Trigonal Hf2VCN2 from first principles

This crystal was modelled from Hf2ZrCN2 (P-3m1; itself made from HfN by substitution) by replacing Zr by V.

How was it computed?
The geometry is from r2SCAN (VASP, 520 eV cutoff) under symmetry constraints. Values from PBE (VASP) and the machine-learned potential SevenNet-0 follow a separate relaxation.

Computing times, on virtual CPUs of a shared server
Method | k-points | One run
r2SCAN (VASP) | 13×13×5 | not given
r2SCAN (GPAW) | 13×13×5 | 4.6 min on 8 CPUs
PBE (VASP) | 13×13×5 | not given
TPSS (VASP) | 13×13×5 | not given
SevenNet-0 | n/a | under 1 s on 1 CPU
One run is the wall time to compute the 6-atom cell from scratch, at fixed geometry with those k-points, plus any analysis of its bands, orbitals and charges, which differs between methods.

The properties listed below are for a state without spin. A further run found that under PBEsol, which tends to favour moments less than PBE does, a magnetic state lies lower, so the missing moment very likely comes from the set-up. The formation energy's elemental references include diamond-cubic C. The density of states is a broadened average over interpolated bands, and can be 20% or more from the value at the Fermi level itself.

Where are the atoms?
The crystal is trigonal (P-3m1). Its primitive cell in fractional coordinates:
a, b, c = 3.163, 3.163, 7.542 Å; α, β, γ = 90°, 90°, 120°
C 0 0 0.5
N 0.6667 0.3333 0.8476
N 0.3333 0.6667 0.1524
V 0 0 0
Hf 0.3333 0.6667 0.6786
Hf 0.6667 0.3333 0.3214

What does the calculation predict?
Formation energy (eV/atom): r2SCAN gives −1.431, PBE gives −1.228, SevenNet-0 gives −1.242
Volume per atom (Å³): r2SCAN gives 10.89, PBE gives 11.01, SevenNet-0 gives 11.11
Bulk modulus (GPa): SevenNet-0 gives 286
Density of states at E_F (states/eV per atom): r2SCAN gives 0.43, PBE gives 0.46

It has no band gap in r2SCAN, and the states at the Fermi level are mainly V d.

What is known of its stability?
At 0 K, SevenNet-0 finds it unstable, with imaginary vibration in a supercell of 24 atoms (down to 59i cm⁻¹).